Crystal record: Hf2Ti2NbN5 (R3m)

The starting structure is that of TiN (Fm-3m), with 1/5 of the Ti replaced by Nb and 2/5 of the Ti replaced by Hf in one ordered arrangement.

Method
PBE: plane-wave DFT (VASP), gave the structure
PET-OMat-S: machine-learned potential, relaxed for itself

Computing times, on virtual CPUs of a shared server
Method | k-points | One run
PBE (VASP) | 11×11×11 | 3.5 min on 4 CPUs
PET-OMat-S | n/a | under 1 s on 1 CPU
One run is the wall time to compute the 10-atom cell from scratch, at fixed geometry with those k-points, plus any analysis of its bands, orbitals and charges, which differs between methods.

The density of states is a broadened average over interpolated bands, and can be 20% or more from the value at the Fermi level itself. The k-mesh alone can make changes of about 3% in the density of states, so its trend here is hardly resolved.

Structure
Trigonal, R3m (No. 160, hexagonal axes), with a = 3.115 Å, c = 38.143 Å
N 3a (0, 0, 0.2984), 3a (0, 0, 0.8961), 3a (0, 0, 0.5007), 3a (0, 0, 0.1038), 3a (0, 0, 0.7008)
Ti 3a (0, 0, 0.1987), 3a (0, 0, 0.8026)
Nb 3a (0, 0, 0.5970)
Hf 3a (0, 0, 0.9987), 3a (0, 0, 0.4030)

Stability
At 0 K, PET-OMat-S finds it unstable, with imaginary vibration in a supercell of 40 atoms (down to 160i cm⁻¹).

Properties
Property | Method and value
Formation energy (eV/atom) | PBE gives −1.581, PET-OMat-S gives −1.612
Volume per atom (Å³) | PBE gives 10.69, PET-OMat-S gives 10.73
Bulk modulus (GPa) | PET-OMat-S gives 266
Density of states at E_F (states/eV per atom) | PBE gives 0.37

It has no band gap in PBE, and the states at the Fermi level are mainly Ti d and Hf d.